Computed properties of FeTeS (Pmn21)

The starting structure is that of FeS2 (Pnnm), with half of the S replaced by Te in one ordered arrangement.

The geometry is from PBEsol (GPAW, 550 eV cutoff) under symmetry constraints. Single-point runs followed with the hybrid HSE06 (VASP). Values from the machine-learned potential PET-OMat-S follow a separate relaxation.

Computing times, on virtual CPUs of a shared server
Method | k-points | One run
PBEsol (GPAW) | 8×6×5 | 76 s on 2 CPUs
revTPSS (VASP) | 8×6×5 | not given
HSE06 (VASP) | 4×3×3 | not given
PET-OMat-S | n/a | under 1 s on 1 CPU
One run is the wall time to compute the 6-atom cell from scratch, at fixed geometry with those k-points, plus any analysis of its bands, orbitals and charges, which differs between methods.

The HSE06 k-mesh misses a band edge, which was reached by a step of 0.44 eV along the PBEsol bands. The properties listed below are for a state with no moment on Fe. Spin-orbit coupling is left out of the properties listed below, though the crystal holds Te. The formation energy's elemental references include the S8 molecule. In PBEsol, the valence edge lies off the points of symmetry and was only roughly located, which at times puts the hole mass 10% or more off.

The crystal is orthorhombic (Pmn21). Its primitive cell in POSCAR format:
FeTeS
1.0
3.6137 0 0
0 4.7731 0
0 0 5.7756
S Fe Te
2 2 2
Direct
0.5 0.0317 0.8648
0 0.9683 0.3648
0.5 0.2198 0.5035
0 0.7802 0.0035
0.5 0.4681 0.1317
0 0.5319 0.6317

Fe has 3 S at 2.27 to 2.31 and 3 Te at 2.45 to 2.46 Å.

Property | PBEsol | HSE06 | PET-OMat-S
Band gap (eV) | 0.33 | 1.39 | n/a
Formation energy (eV/atom) | −0.416 | n/a | −0.274
Volume per atom (Å³) | 16.60 | n/a | 17.39
Bulk modulus (GPa) | 133 | n/a | 109
Harmonic-mean hole mass (m_e) | 0.64 | n/a | n/a

In PBEsol the gap is indirect; the valence edge is mainly Fe d, S p and Te p; the conduction edge is mainly Fe d.

At 0 K, PBEsol finds no imaginary vibration at the zone centre.